Relaxed structures: In4As3Sb

In In4As3Sb, every In atom was replaced by Al or Ga. Each began in the structure of In4As3Sb, and the atoms and the lattice relaxed within its symmetry.

In4As3Sb (I-42m), relaxed in PBEsol (VASP):
{"group": "I-42m", "cell": {"a": 6.201, "c": 12.383}, "sites": [["As", "2b", 0, 0, 0.5], ["As", "4d", 0, 0.5, 0.25], ["In", "8i", 0.239, 0.239, 0.3709], ["Sb", "2a", 0, 0, 0]]}

In4As3Sb (I-42m), relaxed in LDA (ABINIT):
{"group": "I-42m", "cell": {"a": 6.132, "c": 12.245}, "sites": [["As", "2b", 0, 0, 0.5], ["As", "4d", 0, 0.5, 0.25], ["In", "8i", 0.239, 0.239, 0.3709], ["Sb", "2a", 0, 0, 0]]}

Al4As3Sb (I-42m), relaxed in LDA (ABINIT):
{"group": "I-42m", "cell": {"a": 5.746, "c": 11.469}, "sites": [["Al", "8i", 0.2373, 0.2373, 0.3703], ["As", "2b", 0, 0, 0.5], ["As", "4d", 0, 0.5, 0.25], ["Sb", "2a", 0, 0, 0]]}

Ga4As3Sb (I-42m), relaxed in PBEsol (VASP):
{"group": "I-42m", "cell": {"a": 5.778, "c": 11.535}, "sites": [["As", "2b", 0, 0, 0.5], ["As", "4d", 0, 0.5, 0.25], ["Ga", "8i", 0.238, 0.238, 0.3708], ["Sb", "2a", 0, 0, 0]]}

Ga4As3Sb (I-42m), relaxed in LDA (ABINIT):
{"group": "I-42m", "cell": {"a": 5.716, "c": 11.412}, "sites": [["As", "2b", 0, 0, 0.5], ["As", "4d", 0, 0.5, 0.25], ["Ga", "8i", 0.238, 0.238, 0.3707], ["Sb", "2a", 0, 0, 0]]}

Ga4As3Sb (I-42m), held on the lattice of In4As3Sb, relaxed in PBEsol (VASP):
{"group": "I-42m", "cell": {"a": 6.201, "c": 12.383}, "sites": [["As", "2b", 0, 0, 0.5], ["As", "4d", 0, 0.5, 0.25], ["Ga", "8i", 0.2391, 0.2391, 0.3714], ["Sb", "2a", 0, 0, 0]]}

Ga4As3Sb (I-42m), held on the lattice of In4As3Sb, relaxed in LDA (ABINIT):
{"group": "I-42m", "cell": {"a": 6.132, "c": 12.245}, "sites": [["As", "2b", 0, 0, 0.5], ["As", "4d", 0, 0.5, 0.25], ["Ga", "8i", 0.2391, 0.2391, 0.3714], ["Sb", "2a", 0, 0, 0]]}
